Relaxed structures: SnPbSTe

The amount of Cl in SnPbSTe was varied, by putting it in place of one Te atom in cells of 52, 28 and 16 atoms. In each cell the atoms and the lattice relaxed.

Cl substituting for Te in SnPbSTe (R3m), 7.69% Cl, relaxed in PBE:
{"group": "R3", "cell": {"a": 15.83, "c": 21.548}, "sites": [["Cl", "3a", 0, 0, 0.5601], ["Pb", "3a", 0, 0, 0.8061], ["Pb", "9b", 0.0273, 0.593, 0.4733], ["Pb", "9b", 0.0537, 0.179, 0.1412], ["Pb", "9b", 0.104, 0.3578, 0.4739], ["Pb", "9b", 0.1793, 0.128, 0.4732], ["S", "3a", 0, 0, 0.0663], ["S", "9b", 0.0197, 0.586, 0.7346], ["S", "9b", 0.0505, 0.1795, 0.399], ["S", "9b", 0.097, 0.3469, 0.7292], ["S", "9b", 0.1818, 0.1298, 0.7335], ["Sn", "3a", 0, 0, 0.3236], ["Sn", "9b", 0.0252, 0.5892, 0.992], ["Sn", "9b", 0.052, 0.1855, 0.66], ["Sn", "9b", 0.1027, 0.3612, 0.9915], ["Sn", "9b", 0.1777, 0.1272, 0.99], ["Te", "9b", 0.0255, 0.5903, 0.2386], ["Te", "9b", 0.0511, 0.179, 0.9052], ["Te", "9b", 0.1027, 0.3585, 0.2373], ["Te", "9b", 0.1786, 0.1279, 0.2362]]}

Cl substituting for Te in SnPbSTe (R3m), 14.3% Cl, relaxed in PBE:
{"group": "R3", "cell": {"a": 11.632, "c": 21.671}, "sites": [["Cl", "3a", 0, 0, 0.6226], ["Pb", "3a", 0, 0, 0.3748], ["Pb", "9b", 0.05, 0.8131, 0.0431], ["Pb", "9b", 0.1439, 0.4269, 0.3743], ["S", "3a", 0, 0, 0.1163], ["S", "9b", 0.0314, 0.7881, 0.7859], ["S", "9b", 0.1287, 0.4203, 0.113], ["Sn", "3a", 0, 0, 0.8602], ["Sn", "9b", 0.0519, 0.8053, 0.5225], ["Sn", "9b", 0.1395, 0.4297, 0.8578], ["Te", "9b", 0.052, 0.8117, 0.2795], ["Te", "9b", 0.1447, 0.4285, 0.6094]]}

Cl substituting for Te in SnPbSTe (R3m), 25% Cl, relaxed in PBE:
{"group": "R3m", "cell": {"a": 8.757, "c": 21.559}, "sites": [["Cl", "3a", 0, 0, 0.7401], ["Pb", "3a", 0, 0, 0.4952], ["Pb", "9b", 0.0067, 0.5033, 0.4941], ["S", "3a", 0, 0, 0.2402], ["S", "9b", 0.1709, 0.3417, 0.5665], ["Sn", "3a", 0, 0, 0.9757], ["Sn", "9b", 0.0079, 0.5039, 0.9757], ["Te", "9b", 0.1681, 0.3361, 0.0627]]}
